Computed properties of YZr2Cu (P4mm)

YZr2Cu was modelled from YZr2Ni (P4mm) by replacing Ni by Cu.

Structure relaxed by r2SCAN in our DFT code. Relaxed separately: PBEsol (our DFT code).

Computing times, on virtual CPUs of a shared AMD EPYC server
Method | k-points | One run
r2SCAN (our DFT code) | 11×11×5 | 43 s on 1 CPU
PBEsol (our DFT code) | 11×11×5 | 25 s on 1 CPU
SCAN (VASP) | 11×11×5 | not given
MS-PBEl (VASP) | 11×11×5 | not given
HSE06 (our DFT code) | 9×9×4 | 93 s on 2 CPUs
HISS+SOC (our DFT code) | 9×9×4 | 3 min on 8 CPUs
One run is the wall time to compute the 4-atom cell from scratch, at fixed geometry with those k-points, plus any analysis of its bands, orbitals and charges, which differs between methods.

The plasma energy is the unscreened one, from the bands' slopes on the Fermi surface, which was sampled on a fine grid of its own, and not on the k-mesh. It is not the plasmon's energy, which is shifted by transitions between bands. Among metals that have been measured, Drude fits to optical data mostly come within 10% of such values for simple and noble metals. They are up to about 40% lower for transition metals and their compounds, and lower still for strongly correlated ones. The mean over directions is a root mean square, and can be far from the value in any one direction: here the values in the basal plane and along c differ by a factor of up to 1.7. The resistivity is only the part that phonons cause in a perfect, ordered crystal, by the Boltzmann equation with harmonic phonons and no thermal expansion. In tests, half of 74 compounds measured 1.1 to 2 times r2SCAN's value, or 1.2 to 2.1 times PBEsol's, in part from their defects. A quarter measured more, carbides often several times as much, and a few about a third less than was computed. With a mean free path under about 3 nm a real metal's resistivity begins to saturate. That is left out, and may be why PBEsol puts titanium's and vanadium's about 25% high. The mean over directions is the inverse of the mean conductivity, and is near a polycrystal's value.

Formation energy (eV/atom): r2SCAN gives −0.065, PBEsol gives −0.066
Volume per atom (Å³): r2SCAN gives 22.33, PBEsol gives 21.28
Resistivity from phonons at 300 K (mean over directions), in μΩ cm: PBEsol gives 97.0
Drude plasma energy (mean over directions), in eV: r2SCAN gives 3.12, PBEsol gives 3.43

It has no band gap in r2SCAN, and the states at the Fermi level are mainly Zr d and Y d. It has none in HSE06 or HISS+SOC either.

At 0 K, r2SCAN finds an imaginary vibration in a supercell of 128 atoms, which may only come from too few k-points, though PBEsol finds no imaginary vibration in a supercell of 128 atoms.

The crystal is tetragonal, P4mm (No. 99), with a = 3.294 Å, c = 8.231 Å. Its sites are Cu 1b (1/2, 1/2, 0.234); Y 1a (0, 0, 0.996); Zr 1a (0, 0, 0.419), 1b (1/2, 1/2, 0.673).